BaLaTi2O5 (P4/mmm)

The starting structure is a calculated one, made by putting other elements into a structure from the Materials Project or the Crystallography Open Database and relaxing it with the learned potential PET-OMat.

How was it computed?
The geometry is from r2SCAN (VASP, 520 eV cutoff) under symmetry constraints. Values from PBEsol (VASP) and the machine-learned potential SevenNet-l3i5 follow a separate relaxation.

Computing times, on virtual CPUs of a shared Intel Xeon server
Method | k-points | One run
r2SCAN (VASP) | 7×7×4 | not given
r2SCAN (GPAW) | 7×7×4 | 6.2 min on 8 CPUs
PBEsol (VASP) | 7×7×4 | not given
SCAN (VASP) | 7×7×4 | not given
SevenNet-l3i5 | n/a | 1.4 s on 1 CPU
PBEsol+DMFT (w2dynamics) | 10×10×4 | not given
One run is the wall time to compute the 9-atom cell from scratch, at fixed geometry with those k-points, plus any analysis of its bands, orbitals and charges, which differs between methods. DMFT's k-points and times are for primitive cells, which can have fewer atoms, and one run covers its bands and all the iterations of its loop.

The density of states is a broadened average over interpolated bands, and can be 20% or more from the value at the Fermi level itself.

Where are the atoms?
data_BaLaTi2O5
_symmetry_space_group_name_H-M 'P4/mmm'
_symmetry_Int_Tables_number 123
_cell_length_a 3.986
_cell_length_b 3.986
_cell_length_c 7.66
_cell_angle_alpha 90
_cell_angle_beta 90
_cell_angle_gamma 90
loop_
_atom_site_label
_atom_site_fract_x
_atom_site_fract_y
_atom_site_fract_z
O1 0.5 0.5 0
O2 0 0.5 0.2787
Ti1 0.5 0.5 0.2638
Ba1 0 0 0
La1 0 0 0.5

What does the calculation predict?
Property | r2SCAN | PBEsol | SevenNet-l3i5
Formation energy (eV/atom) | −3.306 | −3.138 | −2.974
Volume per atom (Å³) | 13.52 | 13.18 | 13.73
Bulk modulus (GPa) | 161 | 163 | 131
Density of states at E_F (states/eV per atom) | 0.38 | 0.37 | n/a
Shear modulus (GPa) | 90 | 89 | 65
Debye temperature from elasticity (K) | 530 | 527 | 455
Highest phonon at Γ (cm⁻¹) | n/a | 498 | 454

It has no band gap in r2SCAN, and the states at the Fermi level are mainly Ti d. The hybrid HSEsol in the program VASP has no result, as it failed a test of convergence. The hybrid HSE06 in the program VASP has no result, as it failed a test of convergence. Dynamical mean-field theory (PBEsol+DMFT in w2dynamics; U = 4.6 eV and J = 0.57 eV on Ti d; a static U of 8 eV on O p; no 4f states) describes the paramagnet at 600 K. Such results depend on U and J, and some true Mott insulators stay metals. The paramagnet is a Fermi liquid. It has a mass enhancement of 1.3 and no large unscreened d moment.

What is known of its stability?
At 0 K, PBEsol finds no imaginary vibration at the zone centre.